Relaxed structures: Cu2CdGeSe2Te2

A uniaxial stress strained Cu2CdGeSe2Te2 along [100]. Positive strain is tensile. Indices refer to the conventional cell of the ordered crystal (Fmm2). The atoms and the rest of the lattice relaxed, so that the only stress is the imposed one.

Cu2CdGeSe2Te2 (Fmm2), relaxed in BEEF-vdW (VASP):
{"group": "Fmm2", "cell": {"a": 8.618, "b": 8.671, "c": 11.754}, "sites": [["Cd", "4a", 0, 0, 0.2298], ["Cu", "8b", 0.25, 0.25, 0.0008], ["Ge", "4a", 0, 0, 0.7332], ["Se", "8d", 0.2289, 0, 0.6039], ["Te", "8c", 0, 0.2369, 0.8767]]}

Cu2CdGeSe2Te2 (Fmm2), -0.8% uniaxial strain along [100], relaxed in r2SCAN (VASP):
{"group": "Fmm2", "cell": {"a": 8.381, "b": 8.493, "c": 11.581}, "sites": [["Cd", "4a", 0, 0, 0.2288], ["Cu", "8b", 0.25, 0.25, 0.0019], ["Ge", "4a", 0, 0, 0.7336], ["Se", "8d", 0.2285, 0, 0.6035], ["Te", "8c", 0, 0.2374, 0.8763]]}

Cu2CdGeSe2Te2 (Fmm2), -0.8% uniaxial strain along [100], relaxed in PBEsol (GPAW):
{"group": "Fmm2", "cell": {"a": 8.31, "b": 8.413, "c": 11.516}, "sites": [["Cd", "4a", 0, 0, 0.2289], ["Cu", "8b", 0.25, 0.25, 0.0017], ["Ge", "4a", 0, 0, 0.734], ["Se", "8d", 0.2314, 0, 0.6024], ["Te", "8c", 0, 0.2395, 0.8772]]}

Cu2CdGeSe2Te2 (Fmm2), -0.8% uniaxial strain along [100], relaxed in BEEF-vdW (VASP):
{"group": "Fmm2", "cell": {"a": 8.549, "b": 8.67, "c": 11.818}, "sites": [["Cd", "4a", 0, 0, 0.2302], ["Cu", "8b", 0.25, 0.25, 0.0014], ["Ge", "4a", 0, 0, 0.7334], ["Se", "8d", 0.2292, 0, 0.6037], ["Te", "8c", 0, 0.2369, 0.8761]]}

Cu2CdGeSe2Te2 (Fmm2), -1.6% uniaxial strain along [100], relaxed in r2SCAN (VASP):
{"group": "Fmm2", "cell": {"a": 8.314, "b": 8.492, "c": 11.642}, "sites": [["Cd", "4a", 0, 0, 0.2294], ["Cu", "8b", 0.25, 0.25, 0.0024], ["Ge", "4a", 0, 0, 0.7338], ["Se", "8d", 0.2288, 0, 0.6032], ["Te", "8c", 0, 0.2373, 0.8757]]}

Cu2CdGeSe2Te2 (Fmm2), -1.6% uniaxial strain along [100], relaxed in PBEsol (GPAW):
{"group": "Fmm2", "cell": {"a": 8.243, "b": 8.413, "c": 11.578}, "sites": [["Cd", "4a", 0, 0, 0.2294], ["Cu", "8b", 0.25, 0.25, 0.0023], ["Ge", "4a", 0, 0, 0.7342], ["Se", "8d", 0.2316, 0, 0.6021], ["Te", "8c", 0, 0.2395, 0.8766]]}

Cu2CdGeSe2Te2 (Fmm2), -1.6% uniaxial strain along [100], relaxed in BEEF-vdW (VASP):
{"group": "Fmm2", "cell": {"a": 8.48, "b": 8.668, "c": 11.88}, "sites": [["Cd", "4a", 0, 0, 0.2307], ["Cu", "8b", 0.25, 0.25, 0.0019], ["Ge", "4a", 0, 0, 0.7335], ["Se", "8d", 0.2295, 0, 0.6034], ["Te", "8c", 0, 0.2369, 0.8755]]}

Cu2CdGeSe2Te2 (Fmm2), -2.4% uniaxial strain along [100], relaxed in r2SCAN (VASP):
{"group": "Fmm2", "cell": {"a": 8.246, "b": 8.492, "c": 11.701}, "sites": [["Cd", "4a", 0, 0, 0.23], ["Cu", "8b", 0.25, 0.25, 0.0029], ["Ge", "4a", 0, 0, 0.7338], ["Se", "8d", 0.2292, 0, 0.6029], ["Te", "8c", 0, 0.2372, 0.8751]]}

Cu2CdGeSe2Te2 (Fmm2), -2.4% uniaxial strain along [100], relaxed in PBEsol (GPAW):
{"group": "Fmm2", "cell": {"a": 8.176, "b": 8.414, "c": 11.638}, "sites": [["Cd", "4a", 0, 0, 0.23], ["Cu", "8b", 0.25, 0.25, 0.0028], ["Ge", "4a", 0, 0, 0.7343], ["Se", "8d", 0.2319, 0, 0.6018], ["Te", "8c", 0, 0.2394, 0.876]]}

Cu2CdGeSe2Te2 (Fmm2), -2.4% uniaxial strain along [100], relaxed in BEEF-vdW (VASP):
{"group": "Fmm2", "cell": {"a": 8.411, "b": 8.667, "c": 11.941}, "sites": [["Cd", "4a", 0, 0, 0.2311], ["Cu", "8b", 0.25, 0.25, 0.0024], ["Ge", "4a", 0, 0, 0.7336], ["Se", "8d", 0.2298, 0, 0.6032], ["Te", "8c", 0, 0.2369, 0.8749]]}

Cu2CdGeSe2Te2 (Fmm2), -2.4% uniaxial strain along [100], other dimensions held, relaxed in r2SCAN (VASP):
{"group": "Fmm2", "cell": {"a": 8.246, "b": 8.496, "c": 11.519}, "sites": [["Cd", "4a", 0, 0, 0.2293], ["Cu", "8b", 0.25, 0.25, 0.0034], ["Ge", "4a", 0, 0, 0.734], ["Se", "8d", 0.2289, 0, 0.6023], ["Te", "8c", 0, 0.2374, 0.8754]]}

Cu2CdGeSe2Te2 (Fmm2), -2.4% uniaxial strain along [100], other dimensions held, relaxed in PBEsol (GPAW):
{"group": "Fmm2", "cell": {"a": 8.176, "b": 8.413, "c": 11.453}, "sites": [["Cd", "4a", 0, 0, 0.2294], ["Cu", "8b", 0.25, 0.25, 0.0032], ["Ge", "4a", 0, 0, 0.7345], ["Se", "8d", 0.2316, 0, 0.6014], ["Te", "8c", 0, 0.2396, 0.8763]]}

Cu2CdGeSe2Te2 (Fmm2), -2.4% uniaxial strain along [100], other dimensions held, relaxed in BEEF-vdW (VASP):
{"group": "Fmm2", "cell": {"a": 8.411, "b": 8.672, "c": 11.754}, "sites": [["Cd", "4a", 0, 0, 0.2308], ["Cu", "8b", 0.25, 0.25, 0.0028], ["Ge", "4a", 0, 0, 0.7337], ["Se", "8d", 0.2296, 0, 0.6026], ["Te", "8c", 0, 0.2369, 0.8752]]}
